Monoclinic VNi from first principles

The starting structure is a calculated one from the Alexandria database (agm001417053).

Structure relaxed by r2SCAN in our DFT code. Relaxed separately: the hybrid HSE06 (our DFT code), PBEsol (our DFT code) and the machine-learned potential SevenNet-l3i5.

Computing times, on virtual CPUs of a shared AMD EPYC server
Method | k-points | One run
r2SCAN (our DFT code) | 14×9×8 | 48 s on 1 CPU
r2SCAN (VASP) | 14×9×8 | not given
PBEsol (our DFT code) | 14×9×8 | 38 s on 1 CPU
r2SCAN+rVV10 (our DFT code) | 14×9×8 | 42 s on 1 CPU
OFR2 (VASP) | 14×9×8 | not given
HSE06 (our DFT code) | 11×7×7 | 64 s on 2 CPUs
HSE12s (our DFT code) | 11×7×7 | 58 s on 2 CPUs
SevenNet-l3i5 | n/a | under 1 s on 1 CPU
One run is the wall time to compute the 4-atom cell from scratch, at fixed geometry with those k-points, plus any analysis of its bands, orbitals and charges, which differs between methods.

The properties listed below are for a state with no moment on Ni. The Fermi velocity is from interpolated bands, which at times puts it 10 to 20% too low. HSE06 tends to make a metal's bands too wide and its moments too large, so a GGA is often nearer to measurement. The density of states is a broadened average over interpolated bands, and can be 20% or more from the value at the Fermi level itself.

Monoclinic, P21/m (No. 11), with a = 2.479 Å, b = 4.148 Å, c = 4.535 Å, β = 93.2°
V 2e (0.073, 1/4, 0.324)
Ni 2e (0.484, 3/4, 0.163)

Formation energy (eV/atom): r2SCAN gives −0.157, HSE06 gives −0.075, PBEsol gives −0.187, SevenNet-l3i5 gives −0.174
Volume per atom (Å³): r2SCAN gives 11.64, HSE06 gives 11.52, PBEsol gives 11.48, SevenNet-l3i5 gives 11.77
Bulk modulus (GPa): HSE06 gives 227, PBEsol gives 226, SevenNet-l3i5 gives 204
Density of states at E_F (states/eV per atom): r2SCAN gives 1.17, HSE06 gives 0.79, PBEsol gives 1.22
Shear modulus (GPa): HSE06 gives 92, PBEsol gives 94, SevenNet-l3i5 gives 52
Debye temperature from elasticity (K): HSE06 gives 504, PBEsol gives 508, SevenNet-l3i5 gives 382
Highest phonon at Γ (cm⁻¹): r2SCAN gives 305, HSE06 gives 309, PBEsol gives 305, SevenNet-l3i5 gives 278
Mean Fermi velocity (10⁵ m/s): r2SCAN gives 2.6, HSE06 gives 3.7, PBEsol gives 2.5

It has no band gap in r2SCAN, and the states at the Fermi level are mainly V d and Ni d. It has none in HSE06 or HSE12s either.

At 0 K, r2SCAN finds no imaginary vibration at the zone centre.